Relaxed structures: CsB2TaO6

The amount of Ga in CsB2TaO6 was varied, by putting it in place of one B atom in cells of 40 and 20 atoms. In each cell the atoms and the lattice relaxed.

CsB2TaO6 (Pmn21), relaxed in r2SCAN+SOC:
{"group": "Pmn2_1", "cell": {"a": 7.606, "b": 3.907, "c": 9.836}, "sites": [["B", "4b", 0.1626, 0.4945, 0.3243], ["Cs", "2a", 0, 0.9851, 0.998], ["O", "2a", 0, 0.035, 0.6158], ["O", "2a", 0, 0.4823, 0.2582], ["O", "4b", 0.1755, 0.5306, 0.4607], ["O", "4b", 0.1914, 0.5335, 0.7466], ["Ta", "2a", 0, 0.5551, 0.6132]]}

Ga substituting for B in CsB2TaO6 (Pmn21), 12.5% Ga, relaxed in HSE06:
40
Lattice="-0.3596 8.0551 -0.3064 7.7064 -4.3907 0.134 -0.1583 4.4268 -9.8133" pbc="T T T"
O 5.064 6.779 -9.62
O 1.993 10.569 -9.647
O 5.006 2.573 -9.454
O 2.369 6.56 -9.319
B 4.97 2.244 -8.148
B 2.513 2.22 -8.034
B 2.368 6.292 -7.984
Ga 5.171 6.595 -7.82
O 6.114 1.998 -7.472
O 3.77 2.108 -7.456
O 1.083 10.067 -7.518
O 6.022 5.036 -7.372
O 1.208 5.791 -7.42
O 3.455 6.48 -7.18
O 6.789 -0.408 -6.54
Ta -0.299 9.57 -6.241
Ta 7.356 1.362 -6.136
O 0.038 7.816 -5.994
Cs 3.555 4.02 -5.043
O 6.026 1.648 -4.668
O 0.881 5.473 -4.714
O 6.014 5.562 -4.728
Cs 3.476 0.057 -4.481
O 1.256 2.21 -4.469
B 0.84 5.862 -3.415
B 6.106 1.853 -3.328
B 6.365 -2.141 -3.114
B 1.124 2.203 -3.117
O 4.848 6.172 -2.767
O 7.335 1.78 -2.671
O 1.96 5.987 -2.661
O 5.011 2.134 -2.596
O 7.558 -2.058 -2.409
O 2.162 2.029 -2.289
Ta 3.445 6.308 -1.376
O 3.562 4.147 -1.272
O 3.738 0.08 -1.13
Ta 3.756 2.343 -1.066
Cs 0.3 0.263 -0.312
Cs -0.174 4.263 -0.29

Ga substituting for B in CsB2TaO6 (Pmn21), 25% Ga, relaxed in HSE06:
20
Lattice="-0.2521 3.8561 -0.2001 -7.5749 0.4926 0.0375 -0.0476 -0.5057 9.7669" pbc="T T T"
O -2.369 2.681 0.107
O -5.066 2.486 0.463
B -5.07 2.335 1.822
Ga -2.304 2.836 1.928
O -1.672 0.965 2.29
O -6.242 1.889 2.443
O -3.994 2.599 2.597
O -0.624 3.096 3.182
Ta -0.18 1.19 3.591
O -1.499 1.418 5.071
Cs -4.281 3.792 5.133
O -6.511 1.655 5.178
B -1.465 1.649 6.413
B -6.578 1.824 6.549
O -0.257 1.534 7.093
O -2.573 1.981 7.105
O -5.502 1.817 7.335
O -3.877 0.052 8.607
Ta -3.849 2.03 8.667
Cs -7.251 0.157 9.49

Ga substituting for B in CsB2TaO6 (Pmn21), 25% Ga, relaxed in PBEsol:
20
Lattice="-0.2501 3.8472 -0.2009 -7.5725 0.4877 0.0349 -0.0447 -0.5069 9.7579" pbc="T T T"
O -2.344 2.675 0.083
O -5.051 2.499 0.468
B -5.054 2.328 1.83
Ga -2.296 2.824 1.908
O -1.664 0.952 2.263
O -6.229 1.868 2.441
O -3.977 2.583 2.621
O -0.616 3.077 3.173
Ta -0.176 1.174 3.586
O -1.506 1.4 5.055
Cs -4.284 3.777 5.149
O -6.504 1.642 5.172
B -1.475 1.644 6.401
B -6.583 1.815 6.548
O -0.269 1.531 7.1
O -2.593 1.988 7.081
O -5.504 1.816 7.341
O -3.892 0.06 8.585
Ta -3.851 2.029 8.652
Cs -7.225 0.157 9.488

Ga substituting for B in CsB2TaO6 (Pmn21), 25% Ga, relaxed in r2SCAN:
20
Lattice="-0.249 3.848 -0.1979 -7.5835 0.4848 0.0328 -0.0417 -0.4989 9.765" pbc="T T T"
O -2.361 2.67 0.099
O -5.065 2.504 0.47
B -5.06 2.324 1.827
Ga -2.293 2.822 1.92
O -1.665 0.952 2.274
O -6.232 1.866 2.445
O -3.977 2.567 2.605
O -0.612 3.079 3.176
Ta -0.172 1.177 3.592
O -1.504 1.416 5.063
Cs -4.288 3.788 5.128
O -6.518 1.64 5.18
B -1.473 1.655 6.407
B -6.591 1.819 6.553
O -0.268 1.531 7.097
O -2.583 2.003 7.091
O -5.516 1.829 7.343
O -3.889 0.07 8.597
Ta -3.849 2.038 8.665
Cs -7.24 0.153 9.492

Ga substituting for B in CsB2TaO6 (Pmn21), 25% Ga, relaxed in r2SCAN+SOC:
20
Lattice="-0.2492 3.8464 -0.1967 -7.5833 0.485 0.0323 -0.0408 -0.4957 9.7611" pbc="T T T"
O -2.362 2.669 0.099
O -5.065 2.504 0.47
B -5.06 2.322 1.827
Ga -2.293 2.819 1.92
O -1.665 0.951 2.274
O -6.232 1.863 2.444
O -3.977 2.563 2.605
O -0.611 3.077 3.176
Ta -0.171 1.175 3.592
O -1.503 1.413 5.062
Cs -4.288 3.792 5.124
O -6.517 1.642 5.179
B -1.472 1.657 6.405
B -6.59 1.822 6.551
O -0.267 1.537 7.095
O -2.583 2.006 7.088
O -5.515 1.832 7.34
O -3.888 0.074 8.592
Ta -3.848 2.041 8.661
Cs -7.24 0.159 9.489
